Relaxed structures: VRh2Sn

In VRh2Sn, a fraction x of the V atoms was replaced by Nb. Every composition used one cell of 8 atoms with 2 of these sites, and the atoms and the lattice relaxed.

VRh2Sn (I4/mmm), spin-polarized, relaxed in optPBE-vdW (VASP):
{"group": "I4/mmm", "cell": {"a": 4.094, "c": 7.412}, "sites": [["Rh", "4d", 0, 0.5, 0.25], ["Sn", "2b", 0, 0, 0.5], ["V", "2a", 0, 0, 0]]}

VRh2Sn (I4/mmm), spin-polarized, relaxed in HSE06 (our DFT code):
{"group": "I4/mmm", "cell": {"a": 4.189, "c": 6.949}, "sites": [["Rh", "4d", 0, 0.5, 0.25], ["Sn", "2b", 0, 0, 0.5], ["V", "2a", 0, 0, 0]]}

NbVRh4Sn2 (Cmmm), spin-polarized, not the ground state, relaxed in PBEsol (our DFT code):
{"group": "Cmmm", "cell": {"a": 5.747, "b": 7.458, "c": 5.739}, "sites": [["Nb", "2a", 0, 0, 0], ["Rh", "8m", 0.25, 0.25, 0.2515], ["Sn", "2b", 0, 0.5, 0], ["Sn", "2d", 0, 0, 0.5], ["V", "2c", 0, 0.5, 0.5]]}

NbVRh4Sn2 (Cmmm), spin-polarized, not the ground state, relaxed in optPBE-vdW (VASP):
{"group": "Cmmm", "cell": {"a": 5.851, "b": 7.544, "c": 5.842}, "sites": [["Nb", "2a", 0, 0, 0], ["Rh", "8m", 0.25, 0.25, 0.2505], ["Sn", "2b", 0, 0.5, 0], ["Sn", "2d", 0, 0, 0.5], ["V", "2c", 0, 0.5, 0.5]]}

NbVRh4Sn2 (Cmmm), spin-polarized, not the ground state, relaxed in HSE06 (our DFT code):
{"group": "Cmmm", "cell": {"a": 5.83, "b": 7.347, "c": 5.816}, "sites": [["Nb", "2a", 0, 0, 0], ["Rh", "8m", 0.25, 0.25, 0.2478], ["Sn", "2b", 0, 0.5, 0], ["Sn", "2d", 0, 0, 0.5], ["V", "2c", 0, 0.5, 0.5]]}

NbRh2Sn (I4/mmm), relaxed in r2SCAN (our DFT code):
{"group": "I4/mmm", "cell": {"a": 4.094, "c": 7.688}, "sites": [["Nb", "2a", 0, 0, 0], ["Rh", "4d", 0, 0.5, 0.25], ["Sn", "2b", 0, 0, 0.5]]}

NbRh2Sn (started in I4/mmm), relaxed in PBEsol (our DFT code):
{"group": "Fmmm", "cell": {"a": 5.748, "b": 5.749, "c": 7.665}, "sites": [["Nb", "4a", 0, 0, 0], ["Rh", "8f", 0.25, 0.25, 0.25], ["Sn", "4b", 0, 0, 0.5]]}

NbRh2Sn (I4/mmm), relaxed in optPBE-vdW (VASP):
{"group": "I4/mmm", "cell": {"a": 4.129, "c": 7.772}, "sites": [["Nb", "2a", 0, 0, 0], ["Rh", "4d", 0, 0.5, 0.25], ["Sn", "2b", 0, 0, 0.5]]}

NbRh2Sn (started in I4/mmm), relaxed in HSE06 (our DFT code):
{"group": "Fmmm", "cell": {"a": 5.755, "b": 5.756, "c": 7.669}, "sites": [["Nb", "4a", 0, 0, 0], ["Rh", "8f", 0.25, 0.25, 0.25], ["Sn", "4b", 0, 0, 0.5]]}
